Relaxed structures: PdCo

Biaxial strain was applied to PdCo in the (0001) plane. Positive strain is tensile. Indices refer to the conventional cell of the ordered crystal (R-3m). On the cubic axes of the simpler crystal in which Co and Pd aren't told apart, (0001) is of the type {111}. The atoms and the rest of the lattice relaxed, so that the only stress is the imposed one.

PdCo (R-3m), spin-polarized, not the ground state, relaxed in PBEsol (VASP):
{"group": "R-3m", "cell": {"a": 2.644, "c": 12.625}, "sites": [["Co", "3b", 0, 0, 0.5], ["Pd", "3a", 0, 0, 0]]}

PdCo (R-3m), -0.75% biaxial strain in the (0001) plane, spin-polarized, not the ground state, relaxed in PBEsol (VASP):
{"group": "R-3m", "cell": {"a": 2.624, "c": 12.694}, "sites": [["Co", "3b", 0, 0, 0.5], ["Pd", "3a", 0, 0, 0]]}

PdCo (R-3m), -1.5% biaxial strain in the (0001) plane, spin-polarized, not the ground state, relaxed in PBEsol (VASP):
{"group": "R-3m", "cell": {"a": 2.605, "c": 12.766}, "sites": [["Co", "3b", 0, 0, 0.5], ["Pd", "3a", 0, 0, 0]]}

PdCo (R-3m), -2.25% biaxial strain in the (0001) plane, spin-polarized, not the ground state, relaxed in PBEsol (VASP):
{"group": "R-3m", "cell": {"a": 2.585, "c": 12.844}, "sites": [["Co", "3b", 0, 0, 0.5], ["Pd", "3a", 0, 0, 0]]}

PdCo (R-3m), -2.25% biaxial strain in the (0001) plane, other dimensions held, spin-polarized, not the ground state, relaxed in PBEsol (VASP):
{"group": "R-3m", "cell": {"a": 2.585, "c": 12.625}, "sites": [["Co", "3b", 0, 0, 0.5], ["Pd", "3a", 0, 0, 0]]}
